Monoclinic Pb9Si2C5 from first principles

This crystal was modelled from Ge9Si2C5 (Pm; itself made from Ge by substitution) by replacing Ge by Pb.

Structure relaxed by PBEsol in the program GPAW.

Computing times, on virtual CPUs of a shared Intel Xeon server
Method | k-points | One run
PBEsol (GPAW) | 4×9×3 | 4.8 min on 8 CPUs
One run is the wall time to compute the 16-atom cell from scratch, at fixed geometry with those k-points, plus any analysis of its bands, orbitals and charges, which differs between methods.

An atom moved by 2.1 Å as the cell relaxed, so its bonds may not be those that it was built with. The cell's proportions changed by 24% as it relaxed. A machine-learned potential finds that this structure, once disturbed, distorts and gains at least 129 meV per atom. The formation energy's elemental references include diamond-cubic C. The density of states is a broadened average over interpolated bands, and can be 20% or more from the value at the Fermi level itself.

The crystal is monoclinic, Pm (No. 6), with a = 9.159 Å, b = 3.050 Å, c = 12.664 Å, β = 98.2°. Its sites are C 1a (0.992, 0, 0.9996), 1a (0.898, 0, 0.9098), 1b (0.408, 1/2, 0.4086), 1b (0.608, 1/2, 0.8556), 1a (0.537, 0, 0.8512); Si 1b (0.799, 1/2, 0.6498), 1b (0.809, 1/2, 0.8411); Pb 1a (0.097, 0, 0.6255), 1a (0.828, 0, 0.4283), 1a (0.503, 0, 0.3026), 1a (0.867, 0, 0.1756), 1b (0.474, 1/2, 0.5913), 1b (0.561, 1/2, 0.0579), 1a (0.285, 0, 0.8553), 1b (0.154, 1/2, 0.3648), 1b (0.181, 1/2, 0.0831).

In PBEsol it is unstable against its elements.

Property | PBEsol
Formation energy (eV/atom) | 0.791
Volume per atom (Å³) | 21.88
Density of states within 0.4 eV of E_F (states/eV per atom) | 0.40

It has no band gap in PBEsol, and the states at the Fermi level are mainly Pb p and C p. Local-orbital LDA in the program SIESTA has no result, as its relaxation didn't settle in 14 steps. r2SCAN+rVV10 in the program VASP has no result, as its relaxation didn't settle in 14 steps.